Relaxed structures: NbMnB4

A uniaxial stress strained NbMnB4 along [010]. Positive strain is tensile. Indices refer to the conventional cell of the ordered crystal (Pmmm). On the hexagonal axes of the simpler crystal in which Mn and Nb aren't told apart, [010] is of the type <0001>. The atoms and the rest of the lattice relaxed, so that the only stress is the imposed one.

NbMnB4 (Pmmm), -3% uniaxial strain along [010], spin-polarized, relaxed in PBEsol:
{"group": "Pmmm", "cell": {"a": 3.064, "b": 3.07, "c": 5.243}, "sites": [["B", "2r", 0, 0.5, 0.3236], ["B", "2t", 0.5, 0.5, 0.1596], ["Mn", "1a", 0, 0, 0], ["Nb", "1d", 0.5, 0, 0.5]]}

NbMnB4 (Pmmm), -1.5% uniaxial strain along [010], spin-polarized, relaxed in PBEsol:
{"group": "Pmmm", "cell": {"a": 3.055, "b": 3.117, "c": 5.223}, "sites": [["B", "2r", 0, 0.5, 0.3243], ["B", "2t", 0.5, 0.5, 0.1601], ["Mn", "1a", 0, 0, 0], ["Nb", "1d", 0.5, 0, 0.5]]}

NbMnB4 (Pmmm), +1.5% uniaxial strain along [010], spin-polarized, relaxed in PBEsol:
{"group": "Pmmm", "cell": {"a": 3.039, "b": 3.212, "c": 5.191}, "sites": [["B", "2r", 0, 0.5, 0.3256], ["B", "2t", 0.5, 0.5, 0.1608], ["Mn", "1a", 0, 0, 0], ["Nb", "1d", 0.5, 0, 0.5]]}

NbMnB4 (Pmmm), +3% uniaxial strain along [010], spin-polarized, relaxed in PBEsol:
{"group": "Pmmm", "cell": {"a": 3.033, "b": 3.259, "c": 5.18}, "sites": [["B", "2r", 0, 0.5, 0.3262], ["B", "2t", 0.5, 0.5, 0.1612], ["Mn", "1a", 0, 0, 0], ["Nb", "1d", 0.5, 0, 0.5]]}

NbMnB4 (Pmmm), +3% uniaxial strain along [010], other dimensions held, spin-polarized, relaxed in PBEsol:
{"group": "Pmmm", "cell": {"a": 3.047, "b": 3.259, "c": 5.206}, "sites": [["B", "2r", 0, 0.5, 0.3262], ["B", "2t", 0.5, 0.5, 0.161], ["Mn", "1a", 0, 0, 0], ["Nb", "1d", 0.5, 0, 0.5]]}
